Relaxed structures: Sr6RhSb2

The outermost plane of Sr on both faces of a (10-10) film of Sr6RhSb2 was replaced by Na, Ca or Ba. The film has 9 atoms in its cell. They relaxed, at the in-plane lattice that an earlier step gave it.

A (10-10) film of Sr6RhSb2, about 8 Å thick (on the ordered crystal's own axes), relaxed in PBEsol (GPAW):
9
Lattice="8.6631 0 0 0 4.6505 0 0 0 19.1314" pbc="T T F"
Sr 6.57 0 6.433
Sb 8.548 2.325 7.269
Sr 3.142 2.325 7.559
Sr 0.776 0 9.566
Rh 4.156 0 9.566
Sr 6.195 2.325 9.566
Sr 3.142 2.325 11.572
Sb 8.548 2.325 11.862
Sr 6.57 0 12.699

A (10-10) film of Sr6RhSb2, about 8 Å thick (on the ordered crystal's own axes), relaxed in PBEsol+D3(BJ)-ATM (our DFT code):
9
Lattice="8.6631 0 0 0 4.6505 0 0 0 19.1314" pbc="T T F"
Sr 6.545 0 6.529
Sb 8.551 2.325 7.293
Sr 3.141 2.325 7.598
Sr 0.766 0 9.566
Rh 4.205 0 9.566
Sr 6.202 2.325 9.566
Sr 3.141 2.325 11.533
Sb 8.551 2.325 11.838
Sr 6.545 0 12.603

A (10-10) film of Sr6RhSb2, about 8 Å thick (on the ordered crystal's own axes), relaxed in r2SCAN (our DFT code):
9
Lattice="8.6631 0 0 0 4.6505 0 0 0 19.1314" pbc="T T F"
Sr 6.665 0 6.19
Sb 8.532 2.325 7.281
Sr 3.135 2.325 7.445
Sr 0.833 0 9.566
Rh 4.025 0 9.566
Sr 6.126 2.325 9.566
Sr 3.135 2.325 11.687
Sb 8.532 2.325 11.851
Sr 6.665 0 12.942

A (10-10) film of Sr6RhSb2, about 8 Å thick (on the ordered crystal's own axes), with Na for the outermost Sr, relaxed in PBEsol (GPAW):
9
Lattice="8.6631 0 0 0 4.6505 0 0 0 19.2192" pbc="T T F"
Na 7.158 0 6.147
Sb 8.451 2.325 7.356
Sr 2.99 2.325 7.618
Sr 0.639 0 9.61
Rh 3.694 0 9.61
Sr 6.116 2.325 9.61
Sr 2.99 2.325 11.601
Sb 8.451 2.325 11.863
Na 7.158 0 13.072

A (10-10) film of Sr6RhSb2, about 8 Å thick (on the ordered crystal's own axes), with Na for the outermost Sr, relaxed in PBEsol+D3(BJ)-ATM (our DFT code):
9
Lattice="8.6631 0 0 0 4.6505 0 0 0 19.2192" pbc="T T F"
Na 7.076 0 6.277
Sb 8.474 2.325 7.379
Sr 3.011 2.325 7.642
Sr 0.665 0 9.61
Rh 3.72 0 9.61
Sr 6.141 2.325 9.61
Sr 3.011 2.325 11.577
Sb 8.474 2.325 11.841
Na 7.076 0 12.942

A (10-10) film of Sr6RhSb2, about 8 Å thick (on the ordered crystal's own axes), with Na for the outermost Sr, relaxed in r2SCAN (our DFT code):
9
Lattice="8.6631 0 0 0 4.6505 0 0 0 19.2192" pbc="T T F"
Na 7.249 0 6.028
Sb 8.415 2.325 7.334
Sr 2.971 2.325 7.566
Sr 0.631 0 9.61
Rh 3.67 0 9.61
Sr 6.076 2.325 9.61
Sr 2.971 2.325 11.653
Sb 8.415 2.325 11.885
Na 7.249 0 13.191

A (10-10) film of Sr6RhSb2, about 8 Å thick (on the ordered crystal's own axes), with Ca for the outermost Sr, relaxed in PBEsol (GPAW):
9
Lattice="8.6631 0 0 0 4.6505 0 0 0 19.2192" pbc="T T F"
Ca 6.587 0 6.777
Sb 8.498 2.325 7.281
Sr 3.149 2.325 7.606
Sr 0.73 0 9.61
Rh 4.253 0 9.61
Sr 6.197 2.325 9.61
Sr 3.149 2.325 11.613
Sb 8.498 2.325 11.939
Ca 6.587 0 12.442

A (10-10) film of Sr6RhSb2, about 8 Å thick (on the ordered crystal's own axes), with Ca for the outermost Sr, relaxed in PBEsol+D3(BJ)-ATM (our DFT code):
9
Lattice="8.6631 0 0 0 4.6505 0 0 0 19.2192" pbc="T T F"
Ca 6.568 0 6.854
Sb 8.497 2.325 7.309
Sr 3.148 2.325 7.638
Sr 0.719 0 9.61
Rh 4.302 0 9.61
Sr 6.199 2.325 9.61
Sr 3.148 2.325 11.581
Sb 8.497 2.325 11.91
Ca 6.568 0 12.365

A (10-10) film of Sr6RhSb2, about 8 Å thick (on the ordered crystal's own axes), with Ca for the outermost Sr, relaxed in r2SCAN (our DFT code):
9
Lattice="8.6631 0 0 0 4.6505 0 0 0 19.2192" pbc="T T F"
Ca 6.627 0 6.643
Sb 8.498 2.325 7.268
Sr 3.146 2.325 7.53
Sr 0.757 0 9.61
Rh 4.193 0 9.61
Sr 6.156 2.325 9.61
Sr 3.146 2.325 11.689
Sb 8.498 2.325 11.951
Ca 6.627 0 12.576

A (10-10) film of Sr6RhSb2, about 8 Å thick (on the ordered crystal's own axes), with Ba for the outermost Sr, relaxed in PBEsol (GPAW):
9
Lattice="8.6631 0 0 0 4.6505 0 0 0 19.2192" pbc="T T F"
Ba 6.573 0 6.205
Sb 8.565 2.325 7.327
Sr 3.14 2.325 7.624
Sr 0.801 0 9.61
Rh 4.095 0 9.61
Sr 6.196 2.325 9.61
Sr 3.14 2.325 11.596
Sb 8.565 2.325 11.892
Ba 6.573 0 13.014

A (10-10) film of Sr6RhSb2, about 8 Å thick (on the ordered crystal's own axes), with Ba for the outermost Sr, relaxed in PBEsol+D3(BJ)-ATM (our DFT code):
9
Lattice="8.6631 0 0 0 4.6505 0 0 0 19.2192" pbc="T T F"
Ba 6.54 0 6.322
Sb 8.572 2.325 7.35
Sr 3.139 2.325 7.665
Sr 0.796 0 9.61
Rh 4.142 0 9.61
Sr 6.207 2.325 9.61
Sr 3.139 2.325 11.555
Sb 8.572 2.325 11.87
Ba 6.54 0 12.897

A (10-10) film of Sr6RhSb2, about 8 Å thick (on the ordered crystal's own axes), with Ba for the outermost Sr, relaxed in r2SCAN (our DFT code):
9
Lattice="8.6631 0 0 0 4.6505 0 0 0 19.2192" pbc="T T F"
Ba 6.713 0 5.913
Sb 8.531 2.325 7.341
Sr 3.123 2.325 7.504
Sr 0.838 0 9.61
Rh 3.959 0 9.61
Sr 6.116 2.325 9.61
Sr 3.123 2.325 11.715
Sb 8.531 2.325 11.878
Ba 6.713 0 13.306
